Relaxed structures: K4PtPd

Films of K4PtPd with (11-20) faces were cut to different thicknesses. Each has the bulk's composition, and bare surfaces. Indices refer to the conventional cell of the ordered crystal (R-3m). On the cubic axes of the simpler crystal in which Pd and Pt aren't told apart, (11-20) is of the type {110}. The in-plane lattice was held at the bulk's, and all atoms relaxed.

The (11-20) surface of K4PtPd (R-3m), 5.4 Å film, relaxed in PBEsol:
12
Lattice="9.2679 0 0 -3.0886 8.7369 0 0 0 15.6751" pbc="T T F"
K 7.671 1.236 6.431
K -1.492 7.501 6.431
K 4.79 3.262 6.558
K 1.389 5.475 6.558
Pd 4.634 0 6.719
Pt -1.544 4.368 6.905
Pt 0 0 8.77
Pd 3.09 4.368 8.956
K 2.933 1.106 9.117
K 3.246 7.631 9.117
K 0.053 3.132 9.245
K 6.127 5.605 9.245

The (11-20) surface of K4PtPd (R-3m), 8.0 Å film, relaxed in PBEsol:
18
Lattice="9.2679 0 0 -3.0886 8.7369 0 0 0 18.3502" pbc="T T F"
K 4.781 3.247 6.493
K 1.398 5.49 6.493
Pd 4.634 0 6.587
K 7.673 1.203 6.596
Pt -1.544 4.368 6.635
K -1.494 7.534 6.596
Pt 0 0 9.175
K 3.067 1.097 9.175
K -0.022 3.287 9.175
Pd 3.09 4.368 9.175
K 6.201 5.45 9.175
K 3.112 7.64 9.175
Pt -1.544 4.368 11.715
Pd 4.634 0 11.764
K 7.673 1.203 11.754
K -1.494 7.534 11.754
K 4.781 3.247 11.857
K 1.398 5.49 11.857

The (11-20) surface of K4PtPd (R-3m), 10.7 Å film, relaxed in PBEsol:
24
Lattice="9.2679 0 0 -3.0886 8.7369 0 0 0 21.0253" pbc="T T F"
K 4.786 3.257 6.5
K 1.394 5.48 6.5
Pd 4.634 0 6.631
K 7.679 1.214 6.564
K -1.499 7.523 6.564
Pt -1.544 4.368 6.744
Pt 0 0 9.046
Pd 3.09 4.368 9.046
K 3.052 1.092 9.187
K 3.127 7.645 9.187
K -0.026 3.27 9.261
K 6.205 5.467 9.261
K 7.749 1.099 11.764
K 4.671 3.277 11.839
K 1.508 5.46 11.839
K -1.57 7.638 11.764
Pd 4.634 0 11.979
Pt -1.544 4.368 11.979
Pt 0 0 14.281
Pd 3.09 4.368 14.394
K 2.938 1.112 14.526
K 0.045 3.155 14.462
K 6.134 5.582 14.462
K 3.241 7.625 14.526
